Relaxed structures: Ga4AlP5

Films of Ga4AlP5 with (11-20) faces were cut to different thicknesses. Each has the bulk's composition, and bare surfaces. Indices refer to the conventional cell of the ordered crystal (R3m). On the cubic axes of the simpler crystal in which Al and Ga aren't told apart, (11-20) is of the type {110}. The in-plane lattice was held at the bulk's, and all atoms relaxed.

The (11-20) surface of Ga4AlP5 (R3m), 3.8 Å film, relaxed in LDA (VASP):
20
Lattice="15.7576 0 0 -0.9272 6.5551 0 0 0 14.9113" pbc="T T F"
P 10.345 0.196 6.278
P 3.856 1.464 6.304
P 13.11 2.829 6.31
P 6.64 4.068 6.308
P 0.143 5.424 6.311
Ga 12.362 0.834 7.182
Ga 5.888 2.077 7.194
Ga 15.146 3.438 7.195
Al 8.655 4.774 7.219
Ga 2.179 6.034 7.197
Ga 15.61 0.161 7.716
Al 9.119 1.496 7.693
Ga 2.642 2.756 7.714
Ga 11.899 4.112 7.73
Ga 5.424 5.354 7.717
P 7.103 0.79 8.604
P 0.607 2.147 8.6
P 9.881 3.473 8.634
P 3.392 4.741 8.607
P 12.647 6.106 8.601

The (11-20) surface of Ga4AlP5 (R3m), 5.7 Å film, relaxed in LDA (VASP):
30
Lattice="15.7576 0 0 -0.9272 6.5551 0 0 0 16.8227" pbc="T T F"
P 10.2 0.345 6.295
P 3.692 1.64 6.294
P 12.973 2.964 6.297
P 6.464 4.266 6.295
P -0.007 5.58 6.295
Ga 5.88 2.109 6.842
Ga 15.163 3.423 6.848
Al 8.666 4.736 6.842
Ga 2.182 6.037 6.849
Ga 12.382 0.808 6.851
P 7.076 0.847 8.411
Al 9.432 1.133 8.411
P 0.596 2.152 8.411
Ga 2.939 2.451 8.411
P 9.864 3.466 8.411
Ga 12.209 3.773 8.411
P 3.375 4.771 8.411
Ga 5.717 5.08 8.411
P 12.652 6.092 8.411
Ga -0.764 6.386 8.411
Ga 12.382 0.808 9.972
Ga 5.88 2.109 9.98
Ga 15.163 3.423 9.975
Al 8.666 4.736 9.98
Ga 2.182 6.037 9.974
P 10.2 0.345 10.527
P 3.692 1.64 10.529
P 12.973 2.964 10.526
P 6.464 4.266 10.528
P -0.007 5.58 10.527

The (11-20) surface of Ga4AlP5 (R3m), 7.6 Å film, relaxed in LDA (VASP):
40
Lattice="15.7576 0 0 -0.9272 6.5551 0 0 0 18.734" pbc="T T F"
P 10.207 0.341 6.262
P 3.689 1.646 6.285
P 12.968 2.965 6.295
P 6.458 4.267 6.288
P -0.008 5.581 6.29
Ga 12.348 0.841 6.938
Ga 5.841 2.146 6.937
Ga 15.124 3.462 6.942
Al 8.622 4.782 6.945
Ga 2.145 6.08 6.943
Al 9.374 1.205 8.276
Ga 2.872 2.524 8.305
Ga 12.147 3.837 8.315
Ga 5.648 5.145 8.307
Ga -0.83 6.457 8.307
P 7.039 0.888 8.45
P 0.554 2.198 8.455
P 9.823 3.511 8.466
P 3.331 4.819 8.459
P 12.609 6.134 8.451
P 10.287 0.234 10.268
P 3.795 1.542 10.275
P 13.073 2.856 10.283
P 6.575 4.166 10.284
P 0.09 5.476 10.279
Ga 12.61 0.559 10.419
Ga 6.112 1.868 10.427
Ga -0.367 3.18 10.427
Ga 2.409 5.801 10.429
Al 8.91 4.483 10.458
Ga 15.587 0.184 11.792
Al 9.086 1.504 11.789
Ga 2.609 2.803 11.791
Ga 11.884 4.119 11.796
Ga 5.377 5.424 11.797
P 6.922 0.989 12.446
P 0.456 2.303 12.444
P 3.225 4.923 12.449
P 12.505 6.242 12.439
P 9.743 3.618 12.472
